LiAgO (Cmmm)

LiAgO was derived from Li2O (Pnnm) by replacing 50% of the Li by Ag in an ordered pattern.

We optimised the atoms and lattice with plane-wave r2SCAN in our DFT code, keeping the symmetry. For comparison we relaxed it with PBEsol (our DFT code), the machine-learned potential MACE-MPA-0 and the hybrid HSE06 (our DFT code).

Computing times, on virtual CPUs of a shared AMD EPYC server
Method | k-points | One run
r2SCAN (our DFT code) | 8×8×11 | 33 s on 1 CPU
r2SCAN (VASP) | 8×8×11 | not given
PBEsol (our DFT code) | 8×8×11 | 28 s on 1 CPU
r2SCAN-L (VASP) | 8×8×11 | not given
r2SCAN+D3(BJ)-ATM (our DFT code) | 8×8×11 | 26 s on 1 CPU
HSE06 (our DFT code) | 8×8×10 | 44 s on 4 CPUs
HISS (our DFT code) | 8×8×10 | 66 s on 4 CPUs
RPA@r2SCAN (VASP) | n/a | not given
MACE-MPA-0 | n/a | under 1 s on 1 CPU
One run is the wall time to compute the 6-atom cell from scratch, at fixed geometry with those k-points, plus any analysis of its bands, orbitals and charges, which differs between methods. The RPA's time for a cell covers about twenty starts of its program, on the primitive cell and several k-meshes, which count as one run.

The cell's proportions changed by 33% as it relaxed. A machine-learned potential finds that this structure, once disturbed, distorts and gains at least 12 meV per atom. HSE06 tends to make a metal's bands too wide and its moments too large, so a GGA is often nearer to measurement. The density of states is a broadened average over interpolated bands, and can be 20% or more from the value at the Fermi level itself.

Property | r2SCAN | PBEsol | MACE-MPA-0 | HSE06
Volume per atom (Å³) | 12.09 | 11.89 | 12.73 | 12.24
Bulk modulus (GPa) | n/a | 88 | 77 | 81
Density of states within 0.4 eV of E_F (states/eV per atom) | 0.09 | 0.10 | n/a | n/a
Shear modulus (GPa) | n/a | 39 | 37 | 39
Debye temperature from elasticity (K) | n/a | 370 | 364 | 371

It has no band gap in r2SCAN, and the states at the Fermi level are mainly O p and Ag d.

At 0 K, r2SCAN finds it unstable, with imaginary vibration at the zone centre (down to 166i cm⁻¹).

The crystal is orthorhombic (Cmmm). Its primitive cell in extended XYZ format, in Å:
6
Lattice="0 -3.9588 3.0376 0 3.9588 3.0376 -3.0168 0 0" pbc="T T T"
Li 0 0 1.854
Li 0 0 4.222
Ag -1.508 -2.2 3.038
Ag -1.508 2.2 3.038
O 0 0 0
O -1.508 0 3.038